Relaxed structures: Y2Sc3GaN6

In Y2Sc3GaN6 at 5 GPa, every Sc atom was replaced by Al or In. Each began in the structure of Y2Sc3GaN6, and the atoms and the lattice relaxed at 5 GPa within its symmetry.

Y2Sc3GaN6 (P4mm), at 5 GPa, relaxed in r2SCAN (VASP):
{"group": "P4mm", "cell": {"a": 3.245, "c": 13.804}, "sites": [["Ga", "1b", 0.5, 0.5, 0.1511], ["N", "1a", 0, 0, 0.1574], ["N", "1a", 0, 0, 0.4998], ["N", "1a", 0, 0, 0.8449], ["N", "1b", 0.5, 0.5, 0.0054], ["N", "1b", 0.5, 0.5, 0.3363], ["N", "1b", 0.5, 0.5, 0.6785], ["Sc", "1a", 0, 0, 0.0009], ["Sc", "1b", 0.5, 0.5, 0.4945], ["Sc", "1b", 0.5, 0.5, 0.8396], ["Y", "1a", 0, 0, 0.3226], ["Y", "1a", 0, 0, 0.6691]]}

Y2Sc3GaN6 (P4mm), at 5 GPa, relaxed in PBEsol (VASP):
{"group": "P4mm", "cell": {"a": 3.217, "c": 13.747}, "sites": [["Ga", "1b", 0.5, 0.5, 0.1501], ["N", "1a", 0, 0, 0.1573], ["N", "1a", 0, 0, 0.5004], ["N", "1a", 0, 0, 0.8445], ["N", "1b", 0.5, 0.5, 0.0042], ["N", "1b", 0.5, 0.5, 0.3389], ["N", "1b", 0.5, 0.5, 0.6794], ["Sc", "1a", 0, 0, 0.9994], ["Sc", "1b", 0.5, 0.5, 0.495], ["Sc", "1b", 0.5, 0.5, 0.8389], ["Y", "1a", 0, 0, 0.323], ["Y", "1a", 0, 0, 0.6688]]}

Y2Al3GaN6 (P4mm), at 5 GPa, relaxed in r2SCAN (VASP):
{"group": "P4mm", "cell": {"a": 3.092, "c": 13.647}, "sites": [["Al", "1a", 0, 0, 0.9908], ["Al", "1b", 0.5, 0.5, 0.4871], ["Al", "1b", 0.5, 0.5, 0.8461], ["Ga", "1b", 0.5, 0.5, 0.1338], ["N", "1a", 0, 0, 0.1423], ["N", "1a", 0, 0, 0.5025], ["N", "1a", 0, 0, 0.8556], ["N", "1b", 0.5, 0.5, 0.3484], ["N", "1b", 0.5, 0.5, 0.7049], ["N", "1b", 0.5, 0.5, 0.9949], ["Y", "1a", 0, 0, 0.3174], ["Y", "1a", 0, 0, 0.6761]]}

Y2Al3GaN6 (P4mm), at 5 GPa, relaxed in PBEsol (VASP):
{"group": "P4mm", "cell": {"a": 3.087, "c": 13.538}, "sites": [["Al", "1a", 0, 0, 0.9916], ["Al", "1b", 0.5, 0.5, 0.4886], ["Al", "1b", 0.5, 0.5, 0.8455], ["Ga", "1b", 0.5, 0.5, 0.136], ["N", "1a", 0, 0, 0.1432], ["N", "1a", 0, 0, 0.5024], ["N", "1a", 0, 0, 0.8544], ["N", "1b", 0.5, 0.5, 0.3481], ["N", "1b", 0.5, 0.5, 0.7023], ["N", "1b", 0.5, 0.5, 0.9953], ["Y", "1a", 0, 0, 0.3177], ["Y", "1a", 0, 0, 0.6749]]}

Y2In3GaN6 (P4mm), at 5 GPa, relaxed in r2SCAN (VASP):
{"group": "P4mm", "cell": {"a": 3.321, "c": 13.77}, "sites": [["Ga", "1b", 0.5, 0.5, 0.162], ["In", "1a", 0, 0, 0.0064], ["In", "1b", 0.5, 0.5, 0.4955], ["In", "1b", 0.5, 0.5, 0.8428], ["N", "1a", 0, 0, 0.1602], ["N", "1a", 0, 0, 0.497], ["N", "1a", 0, 0, 0.8438], ["N", "1b", 0.5, 0.5, 0.0114], ["N", "1b", 0.5, 0.5, 0.3198], ["N", "1b", 0.5, 0.5, 0.6699], ["Y", "1a", 0, 0, 0.3216], ["Y", "1a", 0, 0, 0.6696]]}

Y2In3GaN6 (P4mm), at 5 GPa, relaxed in PBEsol (VASP):
{"group": "P4mm", "cell": {"a": 3.306, "c": 13.713}, "sites": [["Ga", "1b", 0.5, 0.5, 0.1625], ["In", "1a", 0, 0, 0.0062], ["In", "1b", 0.5, 0.5, 0.4956], ["In", "1b", 0.5, 0.5, 0.842], ["N", "1a", 0, 0, 0.1605], ["N", "1a", 0, 0, 0.4971], ["N", "1a", 0, 0, 0.8433], ["N", "1b", 0.5, 0.5, 0.0113], ["N", "1b", 0.5, 0.5, 0.3203], ["N", "1b", 0.5, 0.5, 0.6696], ["Y", "1a", 0, 0, 0.3221], ["Y", "1a", 0, 0, 0.6694]]}
